Relaxed structures: LiCoAs

One point defect at a time was put into LiCoAs: As-on-Li antisite; Co vacancy. The perfect cell has 24 atoms. Its lattice was held, and the atoms relaxed.

A neutral As-on-Li antisite in LiCoAs (P4/nmm), 24-atom cell, spin-polarized, relaxed in PBEsol (VASP):
{"group": "I4mm", "cell": {"a": 7.383, "c": 12.135}, "sites": [["As", "2a", 0, 0, 0.3881], ["As", "2a", 0, 0, 0.6361], ["As", "2a", 0, 0, 0.8878], ["As", "4b", 0, 0.5, 0.3809], ["As", "8c", 0.2378, 0.2378, 0.1179], ["Co", "8d", 0, 0.2516, 0.5065], ["Co", "8d", 0, 0.2523, 0.9967], ["Li", "2a", 0, 0, 0.1674], ["Li", "4b", 0, 0.5, 0.167], ["Li", "8c", 0.2472, 0.2472, 0.3351]]}

A neutral Co vacancy in LiCoAs (P4/nmm), 24-atom cell, relaxed in PBEsol (VASP):
{"group": "I-4m2", "cell": {"a": 7.383, "c": 12.135}, "sites": [["As", "8i", 0, 0.242, 0.8986], ["As", "8i", 0, 0.2456, 0.3807], ["Co", "2b", 0, 0, 0.5], ["Co", "4f", 0, 0.5, 0.0051], ["Co", "8g", 0.2423, 0.2423, 0.5], ["Li", "8i", 0, 0.2417, 0.1591], ["Li", "8i", 0, 0.2623, 0.6697]]}
